Relaxed structures: NbGeTe4

One point defect at a time was put into a sheet of NbGeTe4: Ge vacancy; Te vacancy (next to 2 Nb and 3 Te). The perfect cell has 36 atoms. Its lattice was held, and the atoms relaxed.

A sheet of NbGeTe4, relaxed in PBEsol:
36
Lattice="10.9203 0 0 0 11.0544 0 0 0 20.4847" pbc="T T F"
Te 8.363 0 6.58
Te 8.363 3.685 6.58
Te 8.363 7.37 6.58
Te 5.457 0 7.891
Te 5.457 3.685 7.891
Te 5.457 7.37 7.891
Te 10.429 1.842 8.204
Te 10.429 5.527 8.204
Te 10.429 9.212 8.204
Nb 7.511 1.842 8.525
Nb 7.511 5.527 8.525
Nb 7.511 9.212 8.525
Te 2.729 1.842 9.861
Te 2.729 5.527 9.861
Te 2.729 9.212 9.861
Ge 10.878 0 10.199
Ge 10.878 3.685 10.199
Ge 10.878 7.37 10.199
Ge 5.418 1.842 10.286
Ge 5.418 5.527 10.286
Ge 5.418 9.212 10.286
Te 8.189 0 10.624
Te 8.189 3.685 10.624
Te 8.189 7.37 10.624
Nb 2.051 0 11.96
Nb 2.051 3.685 11.96
Nb 2.051 7.37 11.96
Te 4.969 0 12.281
Te 4.969 3.685 12.281
Te 4.969 7.37 12.281
Te 10.917 1.842 12.593
Te 10.917 5.527 12.593
Te 10.917 9.212 12.593
Te 2.903 1.842 13.905
Te 2.903 5.527 13.905
Te 2.903 9.212 13.905

A neutral Ge vacancy in a sheet of NbGeTe4, 36-atom cell, relaxed in PBEsol:
35
Lattice="10.9203 0 0 0 11.0544 0 0 0 20.4847" pbc="T T F"
Te 8.194 0 6.553
Te 8.418 3.63 6.712
Te 8.418 7.424 6.712
Te 5.566 3.704 7.747
Te 5.566 7.351 7.747
Te 5.385 0 7.962
Te 10.386 1.672 8.183
Te 10.386 9.382 8.183
Te 10.479 5.527 8.25
Nb 7.479 1.78 8.584
Nb 7.55 5.527 8.604
Nb 7.479 9.274 8.584
Te 2.735 1.803 9.885
Te 2.772 5.527 9.856
Te 2.735 9.251 9.885
Ge 10.879 3.52 10.124
Ge 10.879 7.534 10.124
Ge 5.421 5.527 10.338
Ge 5.415 1.769 10.355
Ge 5.415 9.285 10.355
Te 8.15 0 10.641
Te 8.215 3.656 10.669
Te 8.215 7.398 10.669
Nb 2.038 3.652 11.941
Nb 2.038 7.402 11.941
Nb 2.083 0 12.003
Te 5.012 0 12.342
Te 4.958 3.693 12.298
Te 4.958 7.362 12.298
Te 10.893 1.728 12.369
Te 10.893 9.326 12.369
Te 0.037 5.527 12.608
Te 2.865 5.527 13.851
Te 2.854 1.868 13.957
Te 2.854 9.186 13.957

A neutral Te vacancy (next to 2 Nb and 3 Te) in a sheet of NbGeTe4, 36-atom cell, relaxed in PBEsol:
35
Lattice="10.9203 0 0 0 11.0544 0 0 0 20.4847" pbc="T T F"
Te 7.941 3.678 6.552
Te 7.941 7.376 6.552
Te 6.102 0 7.757
Te 5.499 3.708 7.839
Te 5.499 7.347 7.839
Te 10.371 1.824 8.086
Te 10.371 9.231 8.086
Te 10.419 5.527 8.216
Nb 7.522 5.527 8.741
Nb 7.604 2.087 8.806
Nb 7.604 8.967 8.806
Te 2.892 1.798 9.69
Te 2.892 9.256 9.69
Te 2.767 5.527 9.878
Ge 10.915 0 9.992
Ge 10.882 3.622 10.024
Ge 10.882 7.433 10.024
Ge 5.494 1.822 10.436
Ge 5.494 9.233 10.436
Ge 5.411 5.527 10.534
Te 8.32 0 10.678
Te 8.294 3.752 10.871
Te 8.294 7.303 10.871
Nb 2.074 0 11.778
Nb 2.075 3.438 11.755
Nb 2.075 7.616 11.755
Te 4.993 0 12.32
Te 4.983 3.613 12.341
Te 4.983 7.442 12.341
Te 0.132 5.527 12.568
Te 0.004 1.768 12.682
Te 0.004 9.286 12.682
Te 2.633 5.527 13.659
Te 2.516 1.802 13.967
Te 2.516 9.253 13.967
